Relaxed structures from a DFT study of interstitial P in BeO (P63mc)

They can include metastable forms and reference structures, such as a clean host or a free molecule. Learned potentials proposed many of the starting structures, and made any amorphous part.

A periodic cell (Be52O52P, charge -1), relaxed in r2SCAN with forces of up to 0.16 eV/Å left:
105
Lattice="6.7271 6.991 0 -2.6908 9.3213 0 4.0363 2.3303 8.741" pbc="T T T"
Be 1.272 4.074 0.066
Be 5.5 11.069 0.065
O 0.024 5.138 0.563
O 4.061 3.894 1.649
O 2.832 6.196 1.635
O 5.448 6.241 1.643
O -1.361 8.67 1.613
O 1.42 8.65 1.618
O 0.041 10.886 1.638
O 2.704 10.906 1.647
O 3.957 13.209 1.634
O 4.047 8.533 1.653
O 6.74 8.609 1.65
O 1.477 3.814 1.754
P 0.026 6.138 1.834
O 5.287 10.809 1.757
Be 0.021 8.048 2.117
Be 2.759 3.075 2.206
Be 4.137 5.445 2.166
Be 2.708 7.744 2.157
Be 5.414 7.796 2.164
Be 4.005 10.055 2.199
Be -1.342 10.178 2.158
Be 1.39 10.153 2.16
Be 6.745 10.162 2.221
Be 2.67 12.446 2.175
Be 4.092 14.762 2.16
Be 1.663 5.307 2.402
Be 5.114 12.305 2.408
O 4.099 5.44 3.823
O 0.014 7.787 3.8
O 2.71 7.756 3.822
O 5.417 7.786 3.821
O 8.11 7.787 3.807
O 1.371 10.115 3.808
O 2.7 12.439 3.843
O 4.078 14.759 3.817
O 2.745 3.091 3.869
O 4.026 10.077 3.865
O 6.755 10.133 3.862
O 1.488 5.386 4.005
O 5.29 12.385 4.018
Be 5.431 6.218 4.337
Be 4.051 8.54 4.347
Be 1.351 8.558 4.312
Be 6.781 8.577 4.326
Be 6.757 13.166 4.347
Be 1.401 3.86 4.438
Be 4.065 3.892 4.382
Be 2.772 6.211 4.41
Be 5.385 10.848 4.42
Be 0.037 10.878 4.37
Be 2.701 10.887 4.366
Be 4.017 13.229 4.439
Be 5.403 15.547 4.353
O 1.31 8.594 5.917
O 6.823 8.593 5.928
O 4.063 3.907 6.02
O 2.742 6.23 6.011
O 5.42 6.221 5.96
O 4.061 8.56 6.002
O 9.458 8.57 6.012
O 2.709 10.906 6.006
O 5.42 10.875 6.046
O 6.758 13.227 6.018
O 5.391 15.561 5.999
O 8.113 10.883 6.067
O 4.039 13.242 6.061
Be 2.616 7.784 6.418
Be 5.514 7.779 6.405
Be 8.12 7.792 6.537
Be 1.364 10.118 6.534
Be 4.059 10.15 6.505
Be 6.729 14.78 6.53
Be 2.728 3.131 6.574
Be 4.076 5.468 6.562
Be 6.774 10.111 6.565
Be 2.706 12.462 6.571
Be 5.41 12.457 6.552
Be 8.116 12.459 6.584
Be 4.047 14.798 6.587
O 2.475 7.856 7.938
O 5.645 7.852 7.929
O 4.06 10.123 8.134
O 4.068 5.448 8.171
O 6.737 5.482 8.213
O 8.158 7.8 8.184
Be 4.061 8.488 8.172
O 6.781 10.14 8.207
O 9.456 10.133 8.213
O 2.715 12.459 8.199
O 5.401 12.455 8.19
O 8.099 12.471 8.219
O 6.693 14.786 8.178
O 8.092 17.136 8.184
Be 4.065 3.944 8.734
Be 6.815 8.577 8.693
Be 9.465 8.586 8.734
Be 2.712 10.901 8.712
Be 5.419 10.897 8.711
Be 8.114 10.935 8.74
Be 6.757 13.234 8.721
Be 4.056 13.26 8.723
Be 5.377 15.561 8.726
Be 8.033 15.572 8.689

A periodic cell (Be52O52P, charge -3), relaxed in r2SCAN with forces of up to 0.29 eV/Å left:
105
Lattice="6.7271 6.991 0 -2.6908 9.3213 0 4.0363 2.3303 8.741" pbc="T T T"
Be -1.228 8.49 0.02
Be 4.064 8.582 0
Be 1.396 13.245 0.011
Be 5.138 11.063 0.192
O -0.134 3.996 0.345
O 2.844 6.248 1.644
O 5.443 6.308 1.642
O 6.735 8.674 1.565
O 0.031 10.904 1.65
O 1.591 3.868 1.747
O 4.096 3.937 1.666
P 0.024 6.285 1.707
O 4.029 8.58 1.654
O -1.365 8.71 1.687
O 1.421 8.69 1.664
O 2.626 10.942 1.655
O 3.936 13.299 1.66
Be 6.72 10.377 1.822
O 5.041 10.941 1.858
Be 5.422 7.885 2.139
Be 1.318 0.919 2.154
Be 2.784 3.101 2.207
Be 4.135 5.493 2.166
Be 2.691 7.778 2.175
Be 1.353 10.177 2.192
Be 2.688 12.48 2.185
Be 4.091 14.831 2.18
Be 1.619 5.338 2.28
Be 0.019 8.1 2.281
Be 3.895 10.088 2.28
Be 5.142 12.408 2.359
O 2.728 3.096 3.842
O 4.101 5.476 3.812
O 2.704 7.787 3.845
O 5.409 7.848 3.787
O 8.07 7.85 3.828
O 2.719 12.455 3.827
O 4.084 14.806 3.825
O 1.486 5.429 3.947
O 0.018 7.931 3.927
O 3.984 10.093 3.913
O 1.363 10.154 3.852
O 6.732 10.186 3.854
O 5.3 12.452 3.985
Be 6.76 13.242 4.072
Be 4.053 3.878 4.306
Be 5.446 6.285 4.3
Be 6.746 8.658 4.328
Be 1.36 3.895 4.372
Be 2.755 6.239 4.408
Be 1.374 8.609 4.401
Be 4.045 8.567 4.389
Be 0.013 10.906 4.382
Be 2.695 10.923 4.425
Be 5.391 10.894 4.39
Be 4.024 13.261 4.435
Be 5.388 15.618 4.404
O 4.01 3.814 5.856
O 5.463 6.29 5.875
O 2.767 6.229 6.04
O 1.367 8.602 6.007
O 4.06 8.561 6.013
O 6.776 8.606 5.981
O 9.432 8.559 6.025
O 2.701 10.919 6.033
O 5.417 10.904 6.027
O 8.094 10.902 6.044
O 6.771 13.251 6.041
O 5.396 15.585 6.036
O 4.043 13.255 6.053
Be 4.155 5.386 6.381
Be 2.711 3.138 6.52
Be 2.691 7.799 6.537
Be 5.445 7.797 6.478
Be 5.432 12.469 6.537
Be 8.104 12.476 6.55
Be 6.751 14.78 6.543
Be 8.094 7.803 6.562
Be 1.384 10.143 6.572
Be 4.065 10.144 6.591
Be 6.748 10.134 6.56
Be 2.689 12.531 6.633
Be 4.04 14.792 6.595
O 4.675 4.952 7.69
O 5.545 7.714 8.045
O 2.52 7.842 8.093
O 4.107 10.208 8.13
O 6.897 5.438 8.223
O 8.136 7.813 8.205
O 6.769 10.116 8.211
O 9.461 10.142 8.176
O 5.44 12.454 8.193
O 8.073 12.455 8.229
O 6.748 14.804 8.208
O 8.092 17.144 8.214
O 2.809 12.296 8.258
Be 4.173 3.852 8.638
Be 5.37 6.092 8.612
Be 4.046 7.867 8.675
Be 6.742 8.547 8.726
Be 9.465 8.608 8.735
Be 5.385 10.877 8.724
Be 4.096 13.201 8.726
Be 6.713 13.246 8.732
Be 8.06 15.624 8.74

A periodic cell (Be52O52P, charge +1), relaxed in r2SCAN with forces of up to 0.12 eV/Å left:
105
Lattice="6.7271 6.991 0 -2.6908 9.3213 0 4.0363 2.3303 8.741" pbc="T T T"
Be 0.011 1.568 0.019
Be 1.357 3.914 0.013
Be -0.002 6.218 0.027
Be 2.72 6.192 0.006
Be 5.391 6.215 0.006
Be 5.445 10.881 0.007
Be 1.363 13.21 0.011
Be 4.072 13.247 0.006
Be 2.034 9.804 1.222
O 1.53 8.2 1.37
O 3.032 10.968 1.451
O -1.428 8.544 1.613
O 4.039 8.56 1.625
O 1.339 3.954 1.665
O 2.755 6.129 1.662
O 5.374 6.213 1.657
O -0.01 6.254 1.672
O 6.66 8.557 1.668
O 5.476 10.897 1.659
O -0.266 11.074 1.689
O 1.375 13.161 1.661
O 4.059 13.235 1.653
Be 2.66 3.252 2.228
Be 4.076 5.4 2.196
Be 1.331 5.485 2.191
Be 2.766 7.652 2.159
Be 5.354 7.764 2.185
Be -0.01 7.867 2.215
Be -1.508 10.064 2.241
Be 4.175 10.124 2.183
Be 6.758 10.118 2.205
Be 2.748 12.419 2.161
Be 5.409 12.458 2.192
Be 4.019 14.752 2.187
P 0.705 9.944 2.525
O 4.042 5.436 3.845
O 1.339 5.462 3.85
O 2.656 7.791 3.813
O 5.341 7.775 3.834
O 4.019 10.116 3.829
O 2.701 12.434 3.827
O 2.672 3.147 3.87
O -0.022 7.733 3.917
O 7.994 7.8 3.911
O 6.716 10.114 3.858
O 5.375 12.431 3.856
O 4.029 14.768 3.85
O 1.255 10.217 4.069
Be 1.329 3.925 4.377
Be 4.046 3.898 4.388
Be 2.697 6.215 4.367
Be 5.375 6.223 4.381
Be 4.01 8.554 4.363
Be 6.659 8.562 4.397
Be 2.73 10.94 4.407
Be 5.378 10.892 4.38
Be 4.045 13.221 4.377
Be 6.713 13.191 4.395
Be 5.357 15.539 4.409
Be 2.535 1.666 4.543
Be 1.32 8.452 4.462
O 4.054 3.892 6.033
O 2.714 6.231 6.007
O 5.389 6.224 6.03
O 1.357 8.549 6.046
O 6.704 8.545 6.024
O 4.027 8.551 6.006
O 2.693 10.898 6.031
O 5.384 10.889 6.046
O 8.092 10.888 6.003
O 5.376 15.55 6.042
O 9.375 8.578 6.105
O 4.06 13.209 6.056
O 6.732 13.203 6.066
Be 4.017 10.091 6.534
Be 6.763 10.09 6.511
Be 8.116 12.428 6.522
Be 6.723 14.789 6.544
Be 2.704 3.14 6.588
Be 4.056 5.448 6.56
Be 2.708 7.77 6.573
Be 5.371 7.779 6.564
Be 8.041 7.771 6.597
Be 1.34 10.118 6.57
Be 2.702 12.444 6.574
Be 5.401 12.431 6.553
Be 4.038 14.775 6.565
O 6.816 10.059 8.112
O 8.161 12.416 8.143
O 4.076 5.444 8.213
O 6.746 5.451 8.216
O 2.704 7.768 8.217
O 5.386 7.787 8.216
O 8.082 7.755 8.226
O 4.006 10.079 8.157
O 9.456 10.103 8.217
O 2.718 12.443 8.221
O 6.758 14.827 8.165
O 8.078 17.105 8.195
O 5.453 12.425 8.374
Be 5.41 10.667 8.57
Be 6.952 13.345 8.596
Be 2.678 10.881 8.731
Be 8.123 10.864 8.697
Be 4.01 13.256 8.729

A periodic cell (Be52O52P, charge +3), relaxed in r2SCAN:
105
Lattice="6.7271 6.991 0 -2.6908 9.3213 0 4.0363 2.3303 8.741" pbc="T T T"
O 1.318 3.864 1.597
O -0.027 6.211 1.595
O 2.684 6.227 1.596
O 5.379 6.213 1.591
O -1.357 8.528 1.611
O 1.341 8.549 1.604
O 4.027 8.55 1.612
O 6.719 8.538 1.613
O -0.006 10.856 1.587
O 2.659 10.913 1.599
O 5.363 10.87 1.606
O 3.976 13.195 1.598
Be 1.282 5.459 2.039
Be 2.582 2.99 2.117
Be 4.071 5.567 2.119
Be -0.002 7.769 2.128
Be 2.683 7.799 2.142
Be 5.375 7.793 2.147
Be -1.374 10.07 2.138
Be 1.348 10.092 2.147
Be 4.022 10.107 2.149
Be 6.68 10.083 2.147
Be 5.348 12.408 2.135
Be 4.032 14.741 2.144
O 3.788 4.012 2.232
Be 2.621 12.453 2.214
Be 2.832 4.564 3.378
O 1.459 5.359 3.75
O 0.018 7.741 3.772
O 5.373 7.748 3.791
O 2.69 7.791 3.791
O 8.071 7.759 3.78
O 1.335 10.121 3.784
O 4.029 10.085 3.793
O 6.689 10.075 3.802
O 5.402 12.409 3.772
O 4.014 14.735 3.784
O 2.598 3.104 3.946
O 3.981 5.496 3.95
O 2.743 12.388 3.861
Be 6.705 8.52 4.316
Be 1.355 8.571 4.292
Be 4.046 8.553 4.334
Be 5.353 10.857 4.332
Be 4.08 13.179 4.334
Be 6.72 13.182 4.281
Be 5.378 15.516 4.255
Be 5.405 6.235 4.363
Be -0.009 10.826 4.36
Be 2.71 10.833 4.358
Be 4.219 3.771 4.527
Be 2.694 6.37 4.471
Be 7.929 10.774 4.474
O 1.374 8.55 5.925
O 6.753 13.158 5.901
O 5.391 15.515 5.892
O 2.68 6.223 6.041
O 5.396 6.203 5.996
O 4.046 8.53 5.986
O 6.727 8.527 5.97
O 9.423 8.519 5.991
O 2.699 10.858 6
O 5.383 10.854 5.98
O 8.051 10.859 6.043
O 4.06 13.186 5.981
O 4.061 3.858 6.061
Be 6.771 14.725 6.276
Be 8.071 7.746 6.372
Be 4.052 14.738 6.378
Be 2.684 3.08 6.544
Be 4.044 5.436 6.544
Be 2.698 7.785 6.532
Be 5.382 7.761 6.507
Be 1.362 10.081 6.502
Be 4.044 10.082 6.519
Be 6.705 10.072 6.541
Be 5.404 12.397 6.486
Be 8.068 12.415 6.54
Be 2.731 12.392 6.557
O 6.771 14.715 7.905
O 6.82 5.45 8.089
O 8.089 7.663 8.084
O 4.052 5.427 8.178
O 2.693 7.763 8.175
O 5.385 7.752 8.177
O 4.044 10.087 8.171
O 6.734 10.061 8.178
O 9.422 10.072 8.179
O 2.713 12.419 8.186
O 5.404 12.407 8.154
O 8.075 12.407 8.178
O 8.084 17.071 8.166
Be 4.045 3.875 8.712
Be 5.32 6.236 8.702
Be 4.026 8.549 8.686
Be 6.668 8.562 8.702
Be 9.502 8.571 8.703
Be 5.384 10.848 8.701
Be 2.71 10.859 8.707
Be 8.079 10.851 8.714
Be 4.056 13.1 8.7
Be 6.747 13.091 8.717
Be 9.413 13.192 8.709
P 5.539 15.434 8.67
Be 8.161 15.558 8.713

A periodic cell (Be52O52P, charge -2, net moment 1 μB), relaxed in r2SCAN with forces of up to 0.29 eV/Å left:
105
Lattice="6.7271 6.991 0 -2.6908 9.3213 0 4.0363 2.3303 8.741" pbc="T T T"
Be 1.283 3.99 0.032
Be 5.424 6.243 0.001
Be 5.483 10.997 0.027
O 0.024 4.733 0.494
O 2.849 6.209 1.644
O 5.45 6.251 1.65
O 1.41 8.646 1.641
O 6.738 8.615 1.63
O -1.35 8.669 1.642
O 0.047 10.876 1.644
O 3.949 13.228 1.644
O 4.076 3.895 1.657
P 0.03 6.198 1.677
O 4.035 8.535 1.652
O 2.687 10.907 1.651
O 1.544 3.794 1.796
O 5.218 10.797 1.799
Be 2.79 3.065 2.227
Be 4.138 5.452 2.171
Be 2.697 7.745 2.163
Be 5.412 7.814 2.16
Be 0.018 8.042 2.248
Be 1.383 10.146 2.165
Be 3.973 10.052 2.224
Be -1.347 10.19 2.158
Be 6.743 10.222 2.159
Be 2.685 12.449 2.174
Be 4.098 14.774 2.168
Be 1.624 5.32 2.318
Be 5.163 12.326 2.322
O 4.098 5.445 3.825
O 2.702 7.773 3.826
O 5.414 7.799 3.814
O 8.099 7.813 3.815
O 1.371 10.133 3.819
O 6.752 10.15 3.845
O 2.714 12.444 3.833
O 4.079 14.779 3.829
O 2.756 3.094 3.878
O 0.011 7.874 3.891
O 4.012 10.086 3.878
O 1.468 5.415 3.953
O 5.313 12.418 3.96
Be 5.428 6.235 4.341
Be 6.77 8.604 4.325
Be 6.755 13.216 4.28
Be 1.394 3.884 4.403
Be 4.074 3.888 4.373
Be 2.755 6.226 4.394
Be 4.049 8.549 4.355
Be 1.362 8.589 4.358
Be 0.032 10.888 4.382
Be 2.7 10.899 4.377
Be 5.391 10.876 4.388
Be 4.034 13.237 4.417
Be 5.391 15.585 4.389
O 6.809 8.604 5.936
O 4.068 3.871 5.983
O 2.737 6.24 6
O 5.419 6.233 5.962
O 1.331 8.608 5.952
O 4.064 8.563 5.98
O 9.45 8.562 6.02
O 2.704 10.904 6.002
O 5.424 10.893 6.019
O 8.114 10.894 6.048
O 4.044 13.244 6.048
O 6.76 13.241 6.011
O 5.38 15.577 6.024
Be 5.478 7.803 6.445
Be 4.073 5.43 6.516
Be 2.656 7.804 6.465
Be 4.066 10.139 6.511
Be 5.418 12.461 6.544
Be 6.738 14.79 6.536
Be 2.724 3.126 6.562
Be 8.104 7.802 6.557
Be 1.371 10.123 6.558
Be 6.767 10.125 6.559
Be 2.714 12.448 6.567
Be 8.114 12.469 6.564
Be 4.04 14.8 6.586
O 2.493 7.887 7.98
O 5.635 7.881 7.966
O 4.071 5.274 8.052
O 4.069 10.176 8.09
O 6.738 5.469 8.212
O 8.151 7.793 8.198
O 9.434 10.1 8.206
O 6.775 10.152 8.205
O 2.731 12.429 8.198
O 5.41 12.464 8.189
O 8.099 12.466 8.209
O 6.696 14.786 8.186
O 8.094 17.142 8.202
Be 4.07 8.458 8.432
Be 4.066 3.882 8.71
Be 6.798 8.586 8.712
Be 2.747 10.88 8.726
Be 5.395 10.89 8.715
Be 8.107 10.927 8.738
Be 4.057 13.244 8.726
Be 6.758 13.235 8.726
Be 5.378 15.558 8.735
Be 8.051 15.578 8.708

A periodic cell (Be52O52P, charge +4, net moment 1 μB), relaxed in r2SCAN with forces of up to 0.10 eV/Å left:
105
Lattice="6.7271 6.991 0 -2.6908 9.3213 0 4.0363 2.3303 8.741" pbc="T T T"
O 1.316 3.88 1.628
O -0.048 6.225 1.591
O 2.671 6.222 1.628
O 5.407 6.232 1.6
O -1.357 8.53 1.616
O 1.344 8.543 1.611
O 4.032 8.542 1.619
O 6.727 8.546 1.621
O -0.009 10.83 1.594
O 2.67 10.894 1.599
O 5.365 10.869 1.611
O 3.984 13.195 1.595
O 3.835 3.991 1.856
Be 1.236 5.489 2.034
Be 2.555 2.947 2.114
Be 4.097 5.617 2.112
Be -0.007 7.778 2.137
Be -1.381 10.06 2.148
Be 5.354 12.407 2.141
Be 2.682 7.809 2.159
Be 5.387 7.806 2.158
Be 1.352 10.076 2.156
Be 4.035 10.09 2.157
Be 6.671 10.082 2.163
Be 2.724 12.389 2.215
Be 4.047 14.743 2.155
Be 2.738 4.623 3.259
O 2.659 3.15 3.819
O 1.429 5.376 3.757
O 3.973 5.426 3.821
O 0.013 7.746 3.785
O 5.372 7.744 3.801
O 2.693 7.786 3.802
O 8.073 7.765 3.795
O 1.338 10.115 3.79
O 4.029 10.089 3.797
O 6.697 10.072 3.811
O 2.713 12.406 3.824
O 5.393 12.411 3.781
O 4.02 14.739 3.795
Be 6.705 8.52 4.332
Be 1.353 8.565 4.309
Be 4.046 8.557 4.347
Be 0.002 10.817 4.348
Be 5.354 10.858 4.344
Be 4.071 13.182 4.337
Be 6.701 13.194 4.302
Be 5.384 15.519 4.27
Be 5.417 6.233 4.352
Be 2.706 10.836 4.357
Be 4.177 3.792 4.485
Be 2.686 6.362 4.457
Be 7.932 10.788 4.46
O 1.366 8.546 5.946
O 6.751 13.168 5.926
O 5.388 15.517 5.929
O 4.051 3.863 6.03
O 2.695 6.213 6.018
O 5.39 6.193 5.988
O 4.047 8.531 5.993
O 6.733 8.516 5.996
O 9.417 8.53 5.982
O 2.698 10.865 5.992
O 5.389 10.855 5.988
O 8.065 10.851 6.02
O 4.055 13.191 5.989
Be 6.767 14.728 6.308
Be 8.076 7.747 6.361
Be 4.047 14.736 6.363
Be 2.69 3.086 6.546
Be 4.043 5.428 6.545
Be 2.701 7.779 6.528
Be 5.376 7.759 6.514
Be 1.367 10.086 6.503
Be 4.045 10.086 6.519
Be 6.711 10.071 6.543
Be 2.719 12.396 6.548
Be 5.403 12.396 6.496
Be 8.076 12.41 6.533
O 6.754 14.731 7.98
O 4.056 5.428 8.182
O 6.832 5.465 8.188
O 8.095 7.624 8.204
O 2.691 7.756 8.17
O 5.384 7.75 8.191
O 4.044 10.089 8.171
O 6.741 10.055 8.185
O 9.428 10.071 8.179
O 2.709 12.42 8.182
O 5.402 12.403 8.162
O 8.08 12.401 8.172
O 8.089 17.073 8.167
Be 4.049 3.88 8.717
Be 5.291 6.251 8.729
Be 4.014 8.556 8.678
Be 6.645 8.574 8.73
Be 9.539 8.588 8.723
Be 5.386 10.841 8.705
Be 8.085 10.846 8.718
Be 2.714 10.859 8.705
Be 4.052 13.061 8.717
Be 6.753 13.069 8.72
Be 9.41 13.189 8.711
P 5.502 15.436 8.72
Be 8.175 15.562 8.711

A periodic cell (Be112O112P, charge -3), relaxed in r2SCAN:
225
Lattice="-1.3454 11.6517 -4.3705 -9.4179 6.991 4.3705 9.4179 -2.3303 8.741" pbc="T T T"
O -1.361 8.561 -2.743
O -2.681 10.899 -2.734
O 0.008 10.851 -2.694
O -4.062 13.186 -2.722
Be -1.341 10.11 -2.172
Be -2.66 12.485 -2.217
Be 0.001 7.795 -2.15
O -1.548 5.458 -0.654
O -0.005 7.999 -0.622
O -2.69 12.468 -0.554
O -2.702 7.816 -0.53
O -4.029 10.124 -0.541
O -1.364 10.172 -0.536
O 1.376 10.16 -0.525
O -5.385 12.413 -0.547
O -6.741 14.739 -0.538
Be 0.13 1.456 -0.105
Be -0.011 5.442 -0.064
Be -2.721 6.279 0.013
Be -4.029 8.575 0.009
Be -1.309 8.579 0
Be 1.308 8.554 0.004
Be -5.38 10.874 0.002
Be -2.686 10.923 -0.012
Be 0.005 10.912 -0.018
Be -6.716 13.201 -0.013
Be -4.046 13.193 0.019
Be -8.064 15.505 0.011
Be -5.409 15.526 0.038
Be -9.378 17.767 0.034
Be -1.612 4.021 0.199
O -0.142 3.907 0.337
O -8.013 10.901 1.495
O 0.022 1.58 1.568
O -6.727 8.544 1.633
O -5.372 10.883 1.642
O -2.707 10.938 1.645
O -9.417 13.21 1.638
O -6.693 13.224 1.612
O -1.34 13.22 1.649
O -8.052 15.536 1.637
O -4.156 3.882 1.662
O -5.444 6.224 1.656
O 2.838 6.211 1.655
O -2.858 6.264 1.671
P 0.002 6.267 1.682
O -4.052 8.582 1.655
O 4.053 8.555 1.656
O -1.4 8.702 1.663
O 1.411 8.694 1.664
O 0.011 10.931 1.65
O 2.729 10.93 1.661
O -4.036 13.207 1.664
O -5.391 15.542 1.68
Be 0.006 3.315 1.817
O 1.595 3.81 1.772
O -1.708 3.907 1.85
Be -8.035 12.412 2.101
Be 1.352 0.812 2.158
Be 2.808 3.05 2.23
Be -4.122 5.445 2.198
Be 4.116 5.427 2.188
Be -5.388 7.777 2.183
Be -2.685 7.801 2.189
Be 2.682 7.763 2.176
Be -6.733 10.085 2.196
Be -4.033 10.123 2.188
Be 4.051 10.106 2.181
Be -1.369 10.191 2.182
Be 1.386 10.183 2.186
Be -5.378 12.424 2.194
Be -2.688 12.462 2.185
Be 0.003 12.463 2.178
Be -6.738 14.752 2.204
Be -4.042 14.761 2.192
Be -8.069 17.083 2.213
Be -2.856 3.056 2.282
Be 1.591 5.301 2.274
Be -1.613 5.384 2.342
Be 0.007 8.079 2.254
O -8.776 9.525 3.288
O -7.937 12.318 3.666
O 1.357 0.814 3.822
O 4.075 0.782 3.848
O 5.417 3.101 3.844
O -6.702 5.369 3.84
O -5.323 7.733 3.834
O 2.704 7.774 3.839
O 5.396 7.768 3.832
O -6.55 10.039 3.841
O -3.972 10.104 3.838
O -1.332 10.147 3.843
O 1.368 10.144 3.845
O 4.047 10.101 3.832
O -5.341 12.422 3.835
O -2.675 12.448 3.84
O 0.001 12.45 3.834
O -6.739 14.748 3.849
O -4.047 14.755 3.842
O -2.769 3.063 3.913
O -0.007 3.143 3.868
O 2.766 3.076 3.89
O -4.06 5.418 3.857
O 1.466 5.397 3.938
O 4.089 5.434 3.851
O -7.935 7.558 3.885
O -2.67 7.782 3.851
O 0.014 7.902 3.912
O -1.453 5.417 3.971
Be 0.013 6.21 4.029
Be -8.088 10.681 4.205
Be 0.006 1.618 4.33
Be 4.053 -0.761 4.382
Be 2.716 1.553 4.378
Be 5.41 1.559 4.385
Be -1.355 3.858 4.374
Be 1.354 3.854 4.363
Be 4.067 3.882 4.391
Be -5.382 6.191 4.379
Be -2.726 6.228 4.421
Be 2.736 6.213 4.398
Be 5.406 6.218 4.377
Be -6.664 8.496 4.373
Be -4.008 8.548 4.368
Be 4.048 8.546 4.355
Be -1.342 8.58 4.395
Be 1.373 8.575 4.39
Be 6.747 8.551 4.359
Be -5.327 10.867 4.388
Be -2.665 10.896 4.375
Be 0.012 10.898 4.369
Be 2.707 10.891 4.37
Be -6.749 13.16 4.367
Be -4.031 13.208 4.371
Be -1.34 13.223 4.369
Be -5.4 15.523 4.38
O 6.732 -0.774 6.014
O 2.71 1.564 6.033
O 5.412 1.574 6.034
O -1.356 3.863 6.041
O 1.358 3.866 6.035
O 4.052 3.898 6.038
O 6.713 3.908 5.989
O -5.374 6.203 6.03
O 0.008 6.212 6.023
O 2.729 6.224 6.032
O 5.397 6.232 6.025
O -6.665 8.5 6.032
O -4.011 8.542 6.027
O 4.05 8.544 6.005
O -1.348 8.558 6.035
O 1.375 8.555 6.028
O -5.276 10.864 6.042
O -2.652 10.881 6.028
O 0.008 10.877 6.018
O 2.69 10.872 6.016
O -3.983 13.208 6.022
O -1.334 13.206 6.018
O 1.31 13.201 6.017
O -2.699 15.515 6.005
O -2.719 6.231 6.051
Be 0.003 3.117 6.545
Be 8.05 3.102 6.522
Be -1.335 5.439 6.496
Be 1.343 5.44 6.499
Be 0.01 7.741 6.506
Be 2.715 7.763 6.544
Be 1.352 10.101 6.545
Be 4.037 10.079 6.547
Be -4.027 14.758 6.549
Be -1.338 14.769 6.548
Be 4.062 0.808 6.561
Be 6.77 0.78 6.571
Be 2.696 3.121 6.559
Be 5.393 3.125 6.572
Be -4.041 5.434 6.578
Be 4.055 5.45 6.569
Be 6.743 5.454 6.564
Be -5.353 7.746 6.565
Be -2.681 7.77 6.568
Be 5.402 7.788 6.55
Be -3.985 10.091 6.565
Be -1.326 10.097 6.564
Be -2.664 12.434 6.554
Be -0.008 12.428 6.558
Be 2.635 12.425 6.56
O -1.378 5.415 8.147
O 8.098 -1.563 8.165
O 4.023 0.789 8.206
O 6.687 0.767 8.224
O -0.002 3.114 8.206
O 2.684 3.112 8.211
O 5.335 3.121 8.216
O -4.038 5.433 8.221
O 1.372 5.425 8.156
O 4.046 5.449 8.213
O -2.676 7.766 8.214
O 0.01 7.762 8.158
O 2.718 7.76 8.171
O -1.332 10.094 8.209
O 1.35 10.115 8.172
O -2.677 12.427 8.197
O -0.003 12.418 8.203
O -1.342 14.733 8.201
Be -0.007 6.165 8.62
Be 6.753 -0.775 8.74
Be 2.68 1.568 8.742
Be -1.354 3.884 8.721
Be 1.341 3.9 8.745
Be -2.683 6.206 8.729
Be 2.687 6.212 8.729
Be -1.318 8.529 8.729
Be 1.372 8.547 8.661
Be -2.679 10.88 8.738
Be 0.006 10.874 8.748
Be -1.346 13.198 8.744
Be 5.333 1.566 8.757
Be 4.016 3.897 8.75
O -0.05 6.092 10.181
O 1.334 3.882 10.387
O -1.305 8.515 10.374
Be 0.1 7.659 10.721
Be 2.653 3.115 10.932
Be -1.335 5.427 10.871
Be 1.319 5.523 10.978
